Trigonal TaWSi2 from first principles

This crystal was derived from TaWC2 (R-3m; itself made from TaC by substitution) by replacing C by Si.

How was it computed?
VASP relaxed the cell in PBE, with PBE PAW potentials (Si, Ta_pv, W_sv), a 520 eV cutoff, Gaussian smearing of 0.1 eV. A copy was also relaxed with the machine-learned potential PET-OMAD-S.

Computing times, on virtual CPUs of a shared server
Method | k-points | One run
PBE (VASP) | 12×12×12 | 2 min on 1 CPU
PET-OMAD-S | n/a | under 1 s on 1 CPU
One run is the wall time to compute the 4-atom cell from scratch, at fixed geometry with those k-points, plus any analysis of its bands, orbitals and charges, which differs between methods.

A machine-learned potential finds that this structure, once disturbed, distorts and gains at least 541 meV per atom. The density of states is a broadened average over interpolated bands, and can be 20% or more from the value at the Fermi level itself. The Fermi velocity is from interpolated bands, which at times puts it 10 to 20% too low.

Where are the atoms?
The crystal is trigonal (R-3m). Its primitive cell in fractional coordinates:
a, b, c = 3.613, 3.613, 6.185 Å; α, β, γ = 90°, 106.99°, 120°
Si 0.5068 0.2534 0.7603
Si 0.4932 0.7466 0.2397
Ta 0 0.5 0.5
W 0 0 0

What does the calculation predict?
Property | Method and value
Formation energy (eV/atom) | PBE gives 0.267, PET-OMAD-S gives 0.206
Volume per atom (Å³) | PBE gives 16.46, PET-OMAD-S gives 15.93
Density of states at E_F (states/eV per atom) | PBE gives 0.75
Mean Fermi velocity (10⁵ m/s) | PBE gives 4.5

It has no band gap in PBE, and the states at the Fermi level are mainly W d and Ta d.

What is known of its stability?
At 0 K, PET-OMAD-S finds it unstable against strain. In PBE it is unstable against its elements.